Relaxed structures: Zn3Al

Films of Zn3Al with (11-20) faces were cut to different thicknesses. Each has the bulk's composition, and bare surfaces. Indices refer to the conventional cell of the ordered crystal (R-3m). On the cubic axes of the simpler crystal in which Al and Zn aren't told apart, (11-20) is of the type {110}. The in-plane lattice was held at the bulk's, and all atoms relaxed.

Zn3Al (R-3m), relaxed in r2SCAN (VASP):
{"group": "R-3m", "cell": {"a": 2.817, "c": 25.865}, "sites": [["Al", "3b", 0, 0, 0.5], ["Zn", "3a", 0, 0, 0], ["Zn", "6c", 0, 0, 0.2513]]}

Zn3Al (R-3m), relaxed in PBEsol (VASP):
{"group": "R-3m", "cell": {"a": 2.817, "c": 25.779}, "sites": [["Al", "3b", 0, 0, 0.5], ["Zn", "3a", 0, 0, 0], ["Zn", "6c", 0, 0, 0.2517]]}

The (11-20) surface of Zn3Al (R-3m), 4.2 Å film, relaxed in r2SCAN (VASP):
12
Lattice="8.7729 0.0049 0 -0.9071 4.7939 0 0 0 15.8164" pbc="T T F"
Al 4.386 0.002 6.463
Zn 1.98 1.192 6.531
Zn 5.886 3.607 6.531
Zn -0.454 2.397 6.563
Zn 0 0 7.908
Zn 6.328 1.199 7.908
Al 3.933 2.399 7.908
Zn 1.537 3.6 7.908
Zn 1.98 1.192 9.286
Zn -0.454 2.397 9.254
Zn 5.886 3.607 9.286
Al 4.386 0.002 9.354

The (11-20) surface of Zn3Al (R-3m), 4.2 Å film, relaxed in PBEsol (VASP):
12
Lattice="8.7455 -0.0002 0 -0.9071 4.7935 0 0 0 15.8164" pbc="T T F"
Al 4.373 0 6.449
Zn 1.958 1.198 6.536
Zn 5.88 3.595 6.536
Zn -0.454 2.397 6.569
Zn 0 0 7.908
Zn 6.315 1.181 7.908
Al 3.919 2.397 7.908
Zn 1.523 3.612 7.908
Zn -0.454 2.397 9.247
Zn 1.958 1.198 9.28
Zn 5.88 3.595 9.28
Al 4.373 0 9.367

The (11-20) surface of Zn3Al (R-3m), 5.6 Å film, relaxed in r2SCAN (VASP):
16
Lattice="8.7729 0.0049 0 -0.9071 4.7939 0 0 0 17.2246" pbc="T T F"
Al 4.386 0.002 6.432
Zn 1.984 1.244 6.62
Zn 5.882 3.554 6.62
Zn -0.454 2.397 6.716
Zn 0 0 7.622
Zn 6.357 1.156 7.709
Zn 1.509 3.643 7.709
Al 3.933 2.399 7.92
Al 4.386 0.002 9.305
Zn 1.963 1.246 9.515
Zn 5.903 3.553 9.515
Zn -0.454 2.397 9.603
Zn 0 0 10.509
Zn 6.335 1.157 10.604
Zn 1.53 3.641 10.604
Al 3.933 2.399 10.793

The (11-20) surface of Zn3Al (R-3m), 5.6 Å film, relaxed in PBEsol (VASP):
16
Lattice="8.7455 -0.0002 0 -0.9071 4.7935 0 0 0 17.2246" pbc="T T F"
Al 4.373 0 6.415
Zn 1.961 1.238 6.64
Zn 5.877 3.555 6.64
Zn -0.454 2.397 6.737
Zn 0 0 7.687
Zn 6.34 1.15 7.723
Zn 1.499 3.644 7.723
Al 3.919 2.397 7.918
Al 4.373 0 9.307
Zn 1.952 1.247 9.501
Zn -0.454 2.397 9.537
Zn 5.886 3.546 9.501
Zn 0 0 10.487
Zn 6.331 1.158 10.585
Zn 1.508 3.635 10.585
Al 3.919 2.397 10.809

The (11-20) surface of Zn3Al (R-3m), 7.0 Å film, relaxed in r2SCAN (VASP):
20
Lattice="8.7729 0.0049 0 -0.9071 4.7939 0 0 0 18.6328" pbc="T T F"
Zn -0.454 2.397 6.542
Al 4.386 0.002 6.56
Zn 1.934 1.205 6.565
Zn 5.932 3.594 6.565
Zn 0 0 7.702
Zn 6.41 1.196 7.82
Zn 1.456 3.602 7.82
Al 3.933 2.399 7.859
Al 4.386 0.002 9.316
Zn 1.871 1.214 9.316
Zn -0.454 2.397 9.316
Zn 5.995 3.585 9.316
Zn 6.41 1.196 10.812
Al 3.933 2.399 10.774
Zn 1.456 3.602 10.812
Zn 0 0 10.931
Al 4.386 0.002 12.073
Zn 1.934 1.205 12.067
Zn -0.454 2.397 12.091
Zn 5.932 3.594 12.067

The (11-20) surface of Zn3Al (R-3m), 7.0 Å film, relaxed in PBEsol (VASP):
20
Lattice="8.7455 -0.0002 0 -0.9071 4.7935 0 0 0 18.6328" pbc="T T F"
Al 4.373 0 6.548
Zn 1.907 1.204 6.587
Zn -0.454 2.397 6.574
Zn 5.931 3.59 6.587
Zn 0 0 7.793
Zn 6.393 1.188 7.822
Al 3.919 2.397 7.848
Zn 1.446 3.606 7.822
Al 4.373 0 9.316
Zn 1.871 1.238 9.316
Zn -0.454 2.397 9.316
Zn 5.967 3.556 9.316
Zn 0 0 10.839
Zn 6.393 1.188 10.811
Al 3.919 2.397 10.785
Zn 1.446 3.606 10.811
Zn 1.907 1.204 12.046
Zn 5.931 3.59 12.046
Al 4.373 0 12.085
Zn -0.454 2.397 12.058

The (11-20) surface of Zn3Al (R-3m), 8.4 Å film, relaxed in r2SCAN (VASP):
24
Lattice="8.7729 0.0049 0 -0.9071 4.7939 0 0 0 20.041" pbc="T T F"
Al 4.386 0.002 6.537
Zn 1.928 1.204 6.574
Zn -0.454 2.397 6.556
Zn 5.938 3.595 6.574
Zn 0 0 7.805
Zn 6.391 1.204 7.803
Al 3.933 2.399 7.817
Zn 1.475 3.595 7.803
Al 4.386 0.002 9.324
Zn 1.916 1.258 9.36
Zn -0.454 2.397 9.381
Zn 5.949 3.541 9.36
Zn 0 0 10.66
Zn 6.403 1.144 10.681
Al 3.933 2.399 10.717
Zn 1.463 3.655 10.681
Al 4.386 0.002 12.224
Zn 1.928 1.198 12.238
Zn -0.454 2.397 12.236
Zn 5.937 3.601 12.238
Zn 0 0 13.485
Zn 6.391 1.198 13.467
Al 3.933 2.399 13.504
Zn 1.474 3.601 13.467

The (11-20) surface of Zn3Al (R-3m), 8.4 Å film, relaxed in PBEsol (VASP):
24
Lattice="8.7455 -0.0002 0 -0.9071 4.7935 0 0 0 20.041" pbc="T T F"
Al 4.373 0 6.524
Zn 1.91 1.213 6.589
Zn -0.454 2.397 6.585
Zn 5.929 3.58 6.589
Zn 0 0 7.819
Zn 6.377 1.189 7.818
Al 3.919 2.397 7.811
Zn 1.462 3.604 7.818
Al 4.373 0 9.323
Zn 1.903 1.257 9.363
Zn -0.454 2.397 9.383
Zn 5.935 3.536 9.363
Zn 0 0 10.658
Zn 6.389 1.14 10.678
Al 3.919 2.397 10.718
Zn 1.45 3.654 10.678
Al 4.373 0 12.23
Zn 1.915 1.207 12.223
Zn -0.454 2.397 12.222
Zn 5.923 3.586 12.223
Zn 0 0 13.456
Zn 6.382 1.183 13.452
Al 3.919 2.397 13.517
Zn 1.456 3.61 13.452
